Relaxed structures: VW

The crystal structure of VW was changed from Cmmm to CsCl type or CuPt type. The composition was held, and the atoms and the lattice relaxed within each structure's symmetry.

VW (Cmmm), relaxed in r2SCAN (our DFT code):
{"group": "Cmmm", "cell": {"a": 3.08, "b": 4.442, "c": 4.266}, "sites": [["V", "2a", 0, 0, 0], ["W", "2c", 0, 0.5, 0.5]]}

VW (Cmmm), relaxed in MS-B86bl (VASP):
{"group": "Cmmm", "cell": {"a": 3.081, "b": 4.432, "c": 4.266}, "sites": [["V", "2a", 0, 0, 0], ["W", "2c", 0, 0.5, 0.5]]}

VW (Cmmm), relaxed in HSE06 (our DFT code):
{"group": "Cmmm", "cell": {"a": 3.054, "b": 4.502, "c": 4.215}, "sites": [["V", "2a", 0, 0, 0], ["W", "2c", 0, 0.5, 0.5]]}

VW (R-3m), unstable to distortion according to a learned potential, relaxed in r2SCAN (our DFT code):
{"group": "R-3m", "cell": {"a": 2.92, "c": 12.188}, "sites": [["V", "3a", 0, 0, 0], ["W", "3b", 0, 0, 0.5]]}

VW (R-3m), unstable to distortion according to a learned potential, relaxed in PBEsol (VASP):
{"group": "R-3m", "cell": {"a": 2.905, "c": 12.097}, "sites": [["V", "3a", 0, 0, 0], ["W", "3b", 0, 0, 0.5]]}

VW (R-3m), unstable to distortion according to a learned potential, relaxed in MS-B86bl (VASP):
{"group": "R-3m", "cell": {"a": 2.918, "c": 12.203}, "sites": [["V", "3a", 0, 0, 0], ["W", "3b", 0, 0, 0.5]]}

VW (R-3m), unstable to distortion according to a learned potential, relaxed in HSE06 (our DFT code):
{"group": "R-3m", "cell": {"a": 2.922, "c": 12.108}, "sites": [["V", "3a", 0, 0, 0], ["W", "3b", 0, 0, 0.5]]}
